Relaxed structures: PbSi4C5

In PbSi4C5, a fraction x of the Si atoms was replaced by Ge. Every composition used one cell of 10 atoms with 4 of these sites, and the atoms and the lattice relaxed.

PbSiGe3C5 (R3m), relaxed in PBEsol:
{"group": "R3m", "cell": {"a": 3.29, "c": 40.687}, "sites": [["C", "3a", 0, 0, 0.2033], ["C", "3a", 0, 0, 0.3922], ["C", "3a", 0, 0, 0.6016], ["C", "3a", 0, 0, 0.806], ["C", "3a", 0, 0, 0.9953], ["Ge", "3a", 0, 0, 0.1547], ["Ge", "3a", 0, 0, 0.3449], ["Ge", "3a", 0, 0, 0.5527], ["Pb", "3a", 0, 0, 0.7499], ["Si", "3a", 0, 0, 0.9492]]}
